Relaxed structures: Sc2Ga8Al

One point defect at a time was put into Sc2Ga8Al: Al vacancy; Al-on-Ga antisite (site 3 of 3). The perfect cell has 44 atoms. Its lattice was held, and the atoms relaxed.

Sc2Ga8Al (P4/mmm), relaxed in r2SCAN:
{"group": "P4/mmm", "cell": {"a": 4.003, "c": 12.076}, "sites": [["Al", "1a", 0, 0, 0], ["Ga", "2e", 0, 0.5, 0.5], ["Ga", "2h", 0.5, 0.5, 0.3247], ["Ga", "4i", 0, 0.5, 0.1474], ["Sc", "2g", 0, 0, 0.3304]]}

Sc2Ga8Al (P4/mmm), relaxed in PBEsol:
{"group": "P4/mmm", "cell": {"a": 3.975, "c": 12.069}, "sites": [["Al", "1a", 0, 0, 0], ["Ga", "2e", 0, 0.5, 0.5], ["Ga", "2h", 0.5, 0.5, 0.3262], ["Ga", "4i", 0, 0.5, 0.1493], ["Sc", "2g", 0, 0, 0.3314]]}

A neutral Al vacancy in Sc2Ga8Al (P4/mmm), 44-atom cell, relaxed in r2SCAN:
{"group": "I4/mmm", "cell": {"a": 8.007, "c": 24.152}, "sites": [["Al", "2b", 0, 0, 0.5], ["Al", "4c", 0, 0.5, 0], ["Ga", "16m", 0.2498, 0.2498, 0.1607], ["Ga", "16n", 0, 0.2407, 0.0665], ["Ga", "16n", 0, 0.2488, 0.4251], ["Ga", "16n", 0, 0.2498, 0.2488], ["Sc", "4e", 0, 0, 0.1591], ["Sc", "4e", 0, 0, 0.3332], ["Sc", "8g", 0, 0.5, 0.1639]]}

A neutral Al vacancy in Sc2Ga8Al (P4/mmm), 44-atom cell, relaxed in PBEsol:
{"group": "I4/mmm", "cell": {"a": 7.95, "c": 24.137}, "sites": [["Al", "2b", 0, 0, 0.5], ["Al", "4c", 0, 0.5, 0], ["Ga", "16m", 0.2497, 0.2497, 0.1615], ["Ga", "16n", 0, 0.2411, 0.0675], ["Ga", "16n", 0, 0.2493, 0.4243], ["Ga", "16n", 0, 0.2497, 0.2489], ["Sc", "4e", 0, 0, 0.1598], ["Sc", "4e", 0, 0, 0.3331], ["Sc", "8g", 0, 0.5, 0.1644]]}

A neutral Al-on-Ga antisite (site 3 of 3) in Sc2Ga8Al (P4/mmm), 44-atom cell, relaxed in r2SCAN:
44
Lattice="0 8.0065 0 -8.0065 0 0 4.0033 4.0033 12.0762" pbc="T T T"
Al -4.003 4.089 0.017
Al -4.003 7.921 0.017
Ga -4.003 2.002 1.719
Al 0 2.002 1.689
Ga -6.031 3.958 1.776
Ga -1.976 3.958 1.776
Ga -4.003 6.005 1.849
Ga -6.031 8.052 1.776
Ga -1.976 8.052 1.776
Ga 0 6.005 1.873
Ga -6.018 2.002 3.896
Ga -1.989 2.002 3.896
Ga -6.001 6.005 3.913
Ga -2.005 6.005 3.913
Sc -4.003 3.991 3.983
Sc 0 4.001 4.009
Sc -4.003 8.018 3.983
Sc 0 8.008 4.009
Ga -4.003 2.002 6.034
Ga 0 2.002 6.036
Ga -6 4.003 6.038
Ga -2.007 4.003 6.038
Ga -4.003 6.005 6.043
Ga -6 8.007 6.038
Ga -2.007 8.007 6.038
Ga 0 6.005 6.053
Sc -4.003 4.02 8.095
Sc 0 4.01 8.083
Sc -4.003 7.99 8.095
Sc 0 8 8.083
Ga -2.003 10.008 8.147
Ga 2.003 10.008 8.147
Ga -1.999 6.005 8.159
Ga 1.999 6.005 8.159
Ga -4.003 10.008 10.193
Ga 0 10.008 10.241
Ga -1.99 4.03 10.292
Ga 1.99 4.03 10.292
Ga -1.99 7.98 10.292
Ga 1.99 7.98 10.292
Ga -4.003 6.005 10.431
Ga 0 6.005 10.377
Al -4.003 8.154 12.055
Al -4.003 11.862 12.055

A neutral Al-on-Ga antisite (site 3 of 3) in Sc2Ga8Al (P4/mmm), 44-atom cell, relaxed in PBEsol:
44
Lattice="0 7.9499 0 -7.9499 0 0 3.975 3.975 12.0686" pbc="T T T"
Al -3.975 4.069 0.012
Al -3.975 7.856 0.012
Ga -3.975 1.987 1.737
Al 0 1.987 1.7
Ga -5.984 3.938 1.797
Ga -1.966 3.938 1.797
Ga -5.984 7.987 1.797
Ga -1.966 7.987 1.797
Ga -3.975 5.962 1.872
Ga 0 5.962 1.903
Ga -5.972 1.987 3.914
Ga -1.978 1.987 3.914
Ga -5.959 5.962 3.935
Ga -1.991 5.962 3.935
Sc -3.975 3.964 3.993
Sc 0 3.971 4.015
Sc -3.975 7.961 3.993
Sc 0 7.954 4.015
Ga -3.975 1.987 6.028
Ga 0 1.987 6.031
Ga -5.958 3.975 6.034
Ga -1.992 3.975 6.034
Ga -3.975 5.962 6.041
Ga 0 5.962 6.049
Ga -5.958 7.95 6.034
Ga -1.992 7.95 6.034
Sc -3.975 3.991 8.077
Sc 0 3.982 8.067
Ga -1.986 5.962 8.142
Ga 1.986 5.962 8.142
Sc -3.975 7.933 8.077
Sc 0 7.943 8.067
Ga -1.988 9.937 8.122
Ga 1.988 9.937 8.122
Ga -3.975 9.937 10.157
Ga 0 9.937 10.206
Ga -1.978 4 10.263
Ga 1.978 4 10.263
Ga 0 5.962 10.348
Ga -1.978 7.924 10.263
Ga 1.978 7.924 10.263
Ga -3.975 5.962 10.408
Al -3.975 8.115 12.05
Al -3.975 11.76 12.05
